Relaxed structures: HfTe2

One point defect at a time was put into HfTe2: Te vacancy; Hf vacancy. The perfect cell has 27 atoms. Its lattice was held, and the atoms relaxed.

A neutral Te vacancy in HfTe2 (P-3m1), 27-atom cell, relaxed in r2SCAN+D3(BJ) (VASP):
{"group": "R3m", "cell": {"a": 11.901, "c": 20.272}, "sites": [["Hf", "9b", 0.2072, 0.4143, 0.1191], ["Hf", "9b", 0.2207, 0.1104, 0.7771], ["Hf", "9b", 0.2221, 0.111, 0.1078], ["Te", "3a", 0, 0, 0.0227], ["Te", "3a", 0, 0, 0.6903], ["Te", "9b", 0.1043, 0.2086, 0.202], ["Te", "9b", 0.1081, 0.2162, 0.5255], ["Te", "9b", 0.1103, 0.5551, 0.5294], ["Te", "18c", 0.0056, 0.337, 0.0248]]}

A neutral Te vacancy in HfTe2 (P-3m1), 27-atom cell, relaxed in rev-vdW-DF2 (VASP):
{"group": "R3m", "cell": {"a": 11.789, "c": 20.035}, "sites": [["Hf", "9b", 0.2085, 0.417, 0.1185], ["Hf", "9b", 0.221, 0.1105, 0.7772], ["Hf", "9b", 0.2222, 0.1111, 0.1076], ["Te", "3a", 0, 0, 0.0197], ["Te", "3a", 0, 0, 0.6879], ["Te", "9b", 0.1047, 0.2095, 0.2039], ["Te", "9b", 0.1086, 0.2172, 0.5292], ["Te", "9b", 0.1099, 0.555, 0.532], ["Te", "18c", 0.0054, 0.3372, 0.0219]]}

A neutral Hf vacancy in HfTe2 (P-3m1), 27-atom cell, relaxed in r2SCAN+D3(BJ) (VASP):
{"group": "R-3m", "cell": {"a": 11.901, "c": 20.272}, "sites": [["Hf", "6c", 0, 0, 0.3336], ["Hf", "18f", 0, 0.3317, 0], ["Te", "18h", 0.1075, 0.5537, 0.5827], ["Te", "18h", 0.1101, 0.2203, 0.247], ["Te", "18h", 0.1109, 0.2217, 0.5803]]}

A neutral Hf vacancy in HfTe2 (P-3m1), 27-atom cell, relaxed in rev-vdW-DF2 (VASP):
{"group": "R-3m", "cell": {"a": 11.789, "c": 20.035}, "sites": [["Hf", "6c", 0, 0, 0.3336], ["Hf", "18f", 0, 0.3319, 0], ["Te", "18h", 0.1095, 0.5548, 0.5799], ["Te", "18h", 0.1102, 0.2205, 0.2444], ["Te", "18h", 0.1109, 0.2219, 0.5776]]}
